Relaxed structures: NaScO2

In NaScO2, one Sc atom in 7 was replaced by Mg, Hf or Pb. All runs used one cell of 28 atoms, in which the atoms and the lattice relaxed.

Mg substituting for Sc in NaScO2 (R-3m), 1 in 7, spin-polarized, relaxed in PBEsol (GPAW):
{"group": "R-3", "cell": {"a": 8.302, "c": 16.216}, "sites": [["Mg", "3a", 0, 0, 0], ["Na", "3b", 0, 0, 0.5], ["Na", "18f", 0.0474, 0.8122, 0.1656], ["O", "6c", 0, 0, 0.2658], ["O", "18f", 0.0473, 0.8092, 0.4015], ["O", "18f", 0.0486, 0.8069, 0.9317], ["Sc", "18f", 0.0502, 0.8086, 0.6666]]}

Hf substituting for Sc in NaScO2 (R-3m), 1 in 7, spin-polarized, relaxed in PBEsol (GPAW) (doubtful):
{"group": "R-3", "cell": {"a": 8.332, "c": 16.293}, "sites": [["Hf", "3a", 0, 0, 0], ["Na", "3b", 0, 0, 0.5], ["Na", "18f", 0.0478, 0.8072, 0.1676], ["O", "6c", 0, 0, 0.2644], ["O", "18f", 0.0469, 0.8128, 0.9311], ["O", "18f", 0.0475, 0.8095, 0.4018], ["Sc", "18f", 0.0447, 0.8104, 0.6666]]}

Pb substituting for Sc in NaScO2 (R-3m), 1 in 7, spin-polarized, relaxed in PBEsol (GPAW):
{"group": "R-3", "cell": {"a": 8.442, "c": 16.339}, "sites": [["Na", "3b", 0, 0, 0.5], ["Na", "18f", 0.0532, 0.24, 0.1659], ["O", "6c", 0, 0, 0.2663], ["O", "18f", 0.0441, 0.2358, 0.3999], ["O", "18f", 0.0521, 0.2589, 0.9281], ["Pb", "3a", 0, 0, 0], ["Sc", "18f", 0.0437, 0.2335, 0.667]]}
